Computed properties of Nb5C4N (R-3m)

The starting structure is that of NbC (Fm-3m), with 1/5 of the C replaced by N in one ordered arrangement.

How was it computed?
The geometry is from r2SCAN (our DFT code, 500 eV cutoff) under symmetry constraints. Values from the hybrid HSE06 (our DFT code) and PBEsol (our DFT code) follow a separate relaxation.

Computing times, on virtual CPUs of a shared AMD EPYC server
Method | k-points | One run
r2SCAN (our DFT code) | 11×11×11 | 95 s on 1 CPU
r2SCAN (VASP) | 11×11×11 | not given
PBEsol (our DFT code) | 11×11×11 | 51 s on 1 CPU
r2SCAN+SOC (our DFT code) | 11×11×11 | 2.1 min on 2 CPUs
HSE06 (our DFT code) | 10×10×10 | 26 s on 16 CPUs
One run is the wall time to compute the 10-atom cell from scratch, at fixed geometry with those k-points, plus any analysis of its bands, orbitals and charges, which differs between methods.

The formation energy's elemental references include diamond-cubic C. HSE06 tends to make a metal's bands too wide and its moments too large, so a GGA is often nearer to measurement. The density of states is a broadened average over interpolated bands, and can be 20% or more from the value at the Fermi level itself. The k-mesh alone can make changes of about 3% in the density of states, so its trend here is hardly resolved.

Where are the atoms?
The crystal is trigonal (R-3m). Its primitive cell in POSCAR format:
Nb5C4N
1.0
3.1591 0 0
-1.5796 -2.7359 0
0 1.8239 -12.9181
C N Nb
4 1 5
Direct
0.3994 0.7988 0.1982
0.6006 0.2012 0.8018
0.2 0.4001 0.6001
0.8 0.5999 0.3999
0 0 0
0.0992 0.1984 0.2976
0.7013 0.4025 0.1038
0.2987 0.5975 0.8962
0.9008 0.8016 0.7024
0.5 0 0.5

What does the calculation predict?
Property | r2SCAN | HSE06 | PBEsol
Formation energy (eV/atom) | −0.788 | −0.766 | −0.747
Volume per atom (Å³) | 11.17 | 10.95 | 10.92
Bulk modulus (GPa) | n/a | n/a | 320
Density of states at E_F (states/eV per atom) | 0.37 | 0.35 | 0.38
Shear modulus (GPa) | n/a | n/a | 205
Debye temperature from elasticity (K) | n/a | n/a | 752

It has no band gap in r2SCAN, and the states at the Fermi level are mainly Nb d. It has none in HSE06 either. The machine-learned potential MACE-MPA-0 disagrees on the shear modulus, giving 137 GPa.

What is known of its stability?
At 0 K, PBEsol finds no imaginary vibration at the zone centre.